Monoclinic Hf2ZrV2Se10 from first principles

The starting structure is that of HfSe2 (P-3m1), with 1/5 of the Hf replaced by Zr and 2/5 of the Hf replaced by V in one ordered arrangement.

r2SCAN+D3(BJ): meta-GGA DFT (our DFT code), gave the structure
rVV10: plane-wave DFT (our DFT code), relaxed for itself
BEEF-vdW: plane-wave DFT (VASP), at the r2SCAN+D3(BJ) geometry

Computing times, on virtual CPUs of a shared AMD EPYC server
Method | k-points | One run
r2SCAN+D3(BJ) (our DFT code) | 9×9×2 | 2 min on 8 CPUs
r2SCAN+D3(BJ) (VASP) | 9×9×2 | not given
rVV10 (our DFT code) | 9×9×2 | 79 s on 4 CPUs
BEEF-vdW (VASP) | 9×9×2 | not given
r2SCAN+rVV10 (our DFT code) | 9×9×2 | 3.6 min on 4 CPUs
HSE06+D3(BJ) (our DFT code) | 5×5×1 | 6.5 min on 6 CPUs
PBEsol+DMFT (w2dynamics) | 10×10×2 | not given
One run is the wall time to compute the 15-atom cell from scratch, at fixed geometry with those k-points, plus any analysis of its bands, orbitals and charges, which differs between methods. DMFT's k-points and times are for primitive cells, which can have fewer atoms, and one run covers its bands and all the iterations of its loop.

r2SCAN+D3(BJ) tends to overstate a metal's moments. BEEF-vdW is a GGA with nonlocal correlation for dispersion forces, fitted with surface chemistry in mind. Bulk Hf2ZrV2Se10 was computed with parallel spins. At its relaxed geometry under rVV10, one antiparallel start ends about 50 meV per magnetic atom higher, and no other order was tried.

The crystal is monoclinic (C2/m). Its primitive cell in extended XYZ format, in Å:
15
Lattice="0 -3.636 0 -6.8865 1.818 0.0341 0.2651 0 -13.9615" pbc="T T T"
V -1.265 0 -4.234
V -5.356 -1.818 -9.693
Se -5.835 -1.818 -5.242
Se -3.59 0 -3.099
Se -0.369 -1.818 -2.679
Se -5.092 -1.818 -0.251
Se -1.53 0 -13.676
Se -6.252 0 -11.248
Se -3.031 -1.818 -10.829
Se -0.786 0 -8.685
Se -4.406 0 -8.2
Se -2.215 -1.818 -5.727
Zr 0.133 -1.818 -6.981
Hf -2.673 -1.818 -1.441
Hf -3.948 0 -12.486

At 0 K, rVV10 finds no imaginary vibration at the zone centre.

Property | r2SCAN+D3(BJ) | rVV10 | BEEF-vdW
Formation energy (eV/atom) | −1.222 | −0.982 | n/a
Spin moment per atom (μB) | 0.16 | 0.15 | 0.15
Volume per atom (Å³) | 23.30 | 23.87 | n/a
Bulk modulus (GPa) | n/a | 37 | n/a

It has no band gap in r2SCAN+D3(BJ), and the states at the Fermi level are mainly Se p and V d. Dynamical mean-field theory (PBEsol+DMFT in w2dynamics; U = 4.9 eV and J = 0.64 eV on V d; a static U of 3 eV on Se p) describes the paramagnet at 600 K. Such results depend on U and J, and some true Mott insulators stay metals. The paramagnet is a metal whose quasiparticles are damped, so its mass enhancement is rough. It has a mass enhancement of 1.9 and unscreened d moments of up to 1.2 μB.